Relaxed structures: AgCu2I4

Biaxial strain was applied to AgCu2I4 in the (110) plane. Positive strain is tensile. The atoms and the rest of the lattice relaxed, so that the only stress is the imposed one.

AgCu2I4 (P-42m), relaxed in PBEsol (GPAW):
{"group": "P-42m", "cell": {"a": 5.921, "c": 6.212}, "sites": [["Ag", "1a", 0, 0, 0], ["Cu", "2f", 0, 0.5, 0.5], ["I", "4n", 0.2657, 0.2657, 0.2604]]}

AgCu2I4 (P-42m), -1% biaxial strain in the (110) plane, relaxed in r2SCAN (VASP):
{"group": "Cmm2", "cell": {"a": 8.39, "b": 8.525, "c": 6.295}, "sites": [["Ag", "2a", 0, 0, 0.0034], ["Cu", "4c", 0.25, 0.25, 0.5014], ["I", "4d", 0.2365, 0.5, 0.7349], ["I", "4e", 0, 0.2643, 0.262]]}

AgCu2I4 (P-42m), -1% biaxial strain in the (110) plane, relaxed in PBEsol (GPAW):
{"group": "Cmm2", "cell": {"a": 8.29, "b": 8.443, "c": 6.15}, "sites": [["Ag", "2a", 0, 0, 0.0041], ["Cu", "4c", 0.25, 0.25, 0.5016], ["I", "4d", 0.2334, 0.5, 0.7394], ["I", "4e", 0, 0.2674, 0.2569]]}

AgCu2I4 (P-42m), +1% biaxial strain in the (110) plane, relaxed in r2SCAN (VASP):
{"group": "Cmm2", "cell": {"a": 8.384, "b": 8.559, "c": 6.422}, "sites": [["Ag", "2a", 0, 0, 0.0038], ["Cu", "4c", 0.25, 0.25, 0.5018], ["I", "4d", 0.2386, 0.5, 0.7316], ["I", "4e", 0, 0.2619, 0.2647]]}

AgCu2I4 (P-42m), +1% biaxial strain in the (110) plane, relaxed in PBEsol (GPAW):
{"group": "Cmm2", "cell": {"a": 8.307, "b": 8.458, "c": 6.274}, "sites": [["Ag", "2a", 0, 0, 0.0034], ["Cu", "4c", 0.25, 0.25, 0.5016], ["I", "4d", 0.2358, 0.5, 0.7363], ["I", "4e", 0, 0.2645, 0.2604]]}

AgCu2I4 (P-42m), +2% biaxial strain in the (110) plane, relaxed in r2SCAN (VASP):
{"group": "Cmm2", "cell": {"a": 8.318, "b": 8.644, "c": 6.486}, "sites": [["Ag", "2a", 0, 0, 0.0065], ["Cu", "4c", 0.25, 0.25, 0.5032], ["I", "4d", 0.2399, 0.5, 0.7287], ["I", "4e", 0, 0.2608, 0.2649]]}

AgCu2I4 (P-42m), +2% biaxial strain in the (110) plane, relaxed in PBEsol (GPAW):
{"group": "Cmm2", "cell": {"a": 8.242, "b": 8.542, "c": 6.336}, "sites": [["Ag", "2a", 0, 0, 0.0061], ["Cu", "4c", 0.25, 0.25, 0.5032], ["I", "4d", 0.2372, 0.5, 0.7331], ["I", "4e", 0, 0.2631, 0.2606]]}

AgCu2I4 (P-42m), +2% biaxial strain in the (110) plane, other dimensions held, relaxed in r2SCAN (VASP):
{"group": "Cmm2", "cell": {"a": 8.475, "b": 8.644, "c": 6.486}, "sites": [["Ag", "2a", 0, 0, 0.0027], ["Cu", "4c", 0.25, 0.25, 0.5018], ["I", "4d", 0.241, 0.5, 0.7286], ["I", "4e", 0, 0.2588, 0.2681]]}

AgCu2I4 (P-42m), +2% biaxial strain in the (110) plane, other dimensions held, relaxed in PBEsol (GPAW):
{"group": "Cmm2", "cell": {"a": 8.374, "b": 8.542, "c": 6.336}, "sites": [["Ag", "2a", 0, 0, 0.003], ["Cu", "4c", 0.25, 0.25, 0.5018], ["I", "4d", 0.2385, 0.5, 0.733], ["I", "4e", 0, 0.2612, 0.2637]]}
